Relaxed structures: CaMg3O4

In CaMg3O4, one O atom in 16 (site 2 of 3) was replaced by N, F or S. All runs used one cell of 32 atoms, in which the atoms and the lattice relaxed.

CaMg3O4 (Pmmm), relaxed in r2SCAN+D4:
{"group": "Pmmm", "cell": {"a": 3.06, "b": 4.415, "c": 6.184}, "sites": [["Ca", "1a", 0, 0, 0], ["Mg", "1c", 0, 0, 0.5], ["Mg", "2t", 0.5, 0.5, 0.2617], ["O", "1e", 0, 0.5, 0], ["O", "1g", 0, 0.5, 0.5], ["O", "2s", 0.5, 0, 0.2734]]}

N substituting for O (site 2 of 3) in CaMg3O4 (Pmmm), 1 in 16, spin-polarized, relaxed in r2SCAN:
{"group": "Fmmm", "cell": {"a": 8.899, "b": 12.301, "c": 12.419}, "sites": [["Ca", "8d", 0.25, 0, 0.25], ["Ca", "8f", 0.25, 0.25, 0.25], ["Mg", "8e", 0.25, 0.25, 0], ["Mg", "8g", 0.2402, 0, 0], ["Mg", "16m", 0, 0.1248, 0.1198], ["Mg", "16m", 0, 0.1265, 0.3806], ["N", "4b", 0, 0, 0.5], ["O", "4a", 0, 0, 0], ["O", "8c", 0, 0.25, 0.25], ["O", "8h", 0, 0.2472, 0], ["O", "8i", 0, 0, 0.2446], ["O", "32p", 0.2495, 0.1251, 0.1133]]}

N substituting for O (site 2 of 3) in CaMg3O4 (Pmmm), 1 in 16, spin-polarized, relaxed in PBEsol:
{"group": "Fmmm", "cell": {"a": 8.885, "b": 12.313, "c": 12.409}, "sites": [["Ca", "8d", 0.25, 0, 0.25], ["Ca", "8f", 0.25, 0.25, 0.25], ["Mg", "8e", 0.25, 0.25, 0], ["Mg", "8g", 0.2416, 0, 0], ["Mg", "16m", 0, 0.1248, 0.1201], ["Mg", "16m", 0, 0.126, 0.3805], ["N", "4b", 0, 0, 0.5], ["O", "4a", 0, 0, 0], ["O", "8c", 0, 0.25, 0.25], ["O", "8h", 0, 0.2471, 0], ["O", "8i", 0, 0, 0.2447], ["O", "32p", 0.2496, 0.1251, 0.114]]}

N substituting for O (site 2 of 3) in CaMg3O4 (Pmmm), 1 in 16, spin-polarized, relaxed in r2SCAN+D4:
{"group": "Fmmm", "cell": {"a": 8.874, "b": 12.273, "c": 12.392}, "sites": [["Ca", "8d", 0.25, 0, 0.25], ["Ca", "8f", 0.25, 0.25, 0.25], ["Mg", "8e", 0.25, 0.25, 0], ["Mg", "8g", 0.2403, 0, 0], ["Mg", "16m", 0, 0.1249, 0.1198], ["Mg", "16m", 0, 0.1265, 0.3806], ["N", "4b", 0, 0, 0.5], ["O", "4a", 0, 0, 0], ["O", "8c", 0, 0.25, 0.25], ["O", "8h", 0, 0.2472, 0], ["O", "8i", 0, 0, 0.2447], ["O", "32p", 0.2495, 0.1251, 0.1133]]}

F substituting for O (site 2 of 3) in CaMg3O4 (Pmmm), 1 in 16, relaxed in r2SCAN:
{"group": "Fmmm", "cell": {"a": 8.954, "b": 12.385, "c": 12.505}, "sites": [["Ca", "8d", 0.25, 0, 0.25], ["Ca", "8f", 0.25, 0.25, 0.25], ["F", "4b", 0, 0, 0.5], ["Mg", "8e", 0.25, 0.25, 0], ["Mg", "8g", 0.2375, 0, 0], ["Mg", "16m", 0, 0.125, 0.1193], ["Mg", "16m", 0, 0.1315, 0.3746], ["O", "4a", 0, 0, 0], ["O", "8c", 0, 0.25, 0.25], ["O", "8h", 0, 0.2496, 0.5], ["O", "8i", 0, 0, 0.2511], ["O", "32p", 0.2479, 0.1245, 0.387]]}

F substituting for O (site 2 of 3) in CaMg3O4 (Pmmm), 1 in 16, relaxed in PBEsol:
{"group": "Fmmm", "cell": {"a": 8.946, "b": 12.399, "c": 12.491}, "sites": [["Ca", "8d", 0.25, 0, 0.25], ["Ca", "8f", 0.25, 0.25, 0.25], ["F", "4b", 0, 0, 0.5], ["Mg", "8e", 0.25, 0.25, 0], ["Mg", "8g", 0.2377, 0, 0], ["Mg", "16m", 0, 0.1251, 0.1197], ["Mg", "16m", 0, 0.1314, 0.3743], ["O", "4a", 0, 0, 0], ["O", "8c", 0, 0.25, 0.25], ["O", "8h", 0, 0.2495, 0.5], ["O", "8i", 0, 0, 0.2512], ["O", "32p", 0.248, 0.1245, 0.3863]]}

F substituting for O (site 2 of 3) in CaMg3O4 (Pmmm), 1 in 16, relaxed in r2SCAN+D4:
{"group": "Fmmm", "cell": {"a": 8.93, "b": 12.353, "c": 12.477}, "sites": [["Ca", "8d", 0.25, 0, 0.25], ["Ca", "8f", 0.25, 0.25, 0.25], ["F", "4b", 0, 0, 0.5], ["Mg", "8e", 0.25, 0.25, 0], ["Mg", "8g", 0.2376, 0, 0], ["Mg", "16m", 0, 0.125, 0.1194], ["Mg", "16m", 0, 0.1315, 0.3746], ["O", "4a", 0, 0, 0], ["O", "8c", 0, 0.25, 0.25], ["O", "8h", 0, 0.2496, 0.5], ["O", "8i", 0, 0, 0.2512], ["O", "32p", 0.2479, 0.1245, 0.3871]]}

S substituting for O (site 2 of 3) in CaMg3O4 (Pmmm), 1 in 16, relaxed in r2SCAN:
{"group": "Fmmm", "cell": {"a": 9.011, "b": 12.505, "c": 12.523}, "sites": [["Ca", "8d", 0.25, 0, 0.25], ["Ca", "8f", 0.25, 0.25, 0.25], ["Mg", "8e", 0.25, 0.25, 0], ["Mg", "8g", 0.2321, 0, 0], ["Mg", "16m", 0, 0.1229, 0.1191], ["Mg", "16m", 0, 0.1384, 0.3721], ["O", "4a", 0, 0, 0], ["O", "8c", 0, 0.25, 0.25], ["O", "8h", 0, 0.2466, 0], ["O", "8i", 0, 0, 0.2419], ["O", "32p", 0.2425, 0.1271, 0.1151], ["S", "4b", 0, 0, 0.5]]}

S substituting for O (site 2 of 3) in CaMg3O4 (Pmmm), 1 in 16, relaxed in PBEsol:
{"group": "Fmmm", "cell": {"a": 8.998, "b": 12.51, "c": 12.511}, "sites": [["Ca", "8d", 0.25, 0, 0.25], ["Ca", "8f", 0.25, 0.25, 0.25], ["Mg", "8e", 0.25, 0.25, 0], ["Mg", "8g", 0.2321, 0, 0], ["Mg", "16m", 0, 0.1231, 0.1195], ["Mg", "16m", 0, 0.1379, 0.3716], ["O", "4a", 0, 0, 0], ["O", "8c", 0, 0.25, 0.25], ["O", "8h", 0, 0.2466, 0], ["O", "8i", 0, 0, 0.2426], ["O", "32p", 0.2429, 0.127, 0.1158], ["S", "4b", 0, 0, 0.5]]}

S substituting for O (site 2 of 3) in CaMg3O4 (Pmmm), 1 in 16, relaxed in r2SCAN+D4:
{"group": "Fmmm", "cell": {"a": 8.988, "b": 12.476, "c": 12.494}, "sites": [["Ca", "8d", 0.25, 0, 0.25], ["Ca", "8f", 0.25, 0.25, 0.25], ["Mg", "8e", 0.25, 0.25, 0], ["Mg", "8g", 0.2321, 0, 0], ["Mg", "16m", 0, 0.1229, 0.1191], ["Mg", "16m", 0, 0.1383, 0.372], ["O", "4a", 0, 0, 0], ["O", "8c", 0, 0.25, 0.25], ["O", "8h", 0, 0.2466, 0], ["O", "8i", 0, 0, 0.242], ["O", "32p", 0.2426, 0.1271, 0.1151], ["S", "4b", 0, 0, 0.5]]}
